Tetragonal MgTlSb from first principles

The starting structure is a calculated one from the Alexandria database (agm003271447).

How was it computed?
r2SCAN: meta-GGA DFT (VASP), gave the structure
PBEsol: plane-wave DFT (VASP), relaxed for itself
PET-OMAD-S: machine-learned potential, relaxed for itself
GLLB-SC: DFT with a model potential (GPAW), at the r2SCAN geometry

Computing times, on virtual CPUs of a shared Intel Xeon server
Method | k-points | One run
r2SCAN (VASP) | 6×6×4 | not given
r2SCAN (GPAW) | 6×6×4 | 2.6 min on 8 CPUs
PBEsol (VASP) | 6×6×4 | not given
GLLB-SC (GPAW) | 6×6×4 | 84 s on 2 CPUs
MVS (VASP) | 6×6×4 | not given
N12-SX (VASP) | 3×3×2 | not given
HSE06 (VASP) | 3×3×2 | not given
PET-OMAD-S | n/a | under 1 s on 1 CPU
One run is the wall time to compute the 6-atom cell from scratch, at fixed geometry with those k-points, plus any analysis of its bands, orbitals and charges, which differs between methods.

Spin-orbit coupling is left out of the properties listed below, though the crystal holds Sb and Tl.

Where are the atoms?
The crystal is tetragonal (P4/nmm). Its primitive cell in fractional coordinates:
a, b, c = 4.86, 4.86, 7.552 Å; α, β, γ = 90°, 90°, 90°
Mg 0 0 0
Mg 0.5 0.5 0
Sb 0.5 0 0.7857
Sb 0 0.5 0.2143
Tl 0.5 0 0.3492
Tl 0 0.5 0.6508

What does the calculation predict?
Property | r2SCAN | PBEsol | PET-OMAD-S | GLLB-SC
Band gap (eV) | 0.41 | 0.28 | n/a | 0.64
Formation energy (eV/atom) | −0.306 | −0.231 | −0.228 | n/a
Volume per atom (Å³) | 29.73 | 28.18 | 28.38 | n/a
Bulk modulus (GPa) | n/a | 34 | 31 | n/a
Harmonic-mean electron mass (m_e) | 0.221 | n/a | n/a | 0.232
Harmonic-mean hole mass (m_e) | 0.25 | n/a | n/a | 0.27
Shear modulus (GPa) | n/a | 12 | 8 | n/a
Debye temperature from elasticity (K) | n/a | 146 | 116 | n/a
Highest TO phonon at Γ (cm⁻¹) | 231 | 226 | 225 | n/a

In r2SCAN the gap is indirect; the valence edge is mainly Sb p and Tl s; the conduction edge is mainly Tl p and Sb s.

What is known of its stability?
At 0 K, r2SCAN finds a vibration that is very soft or unstable, though PBEsol finds no imaginary vibration at the zone centre.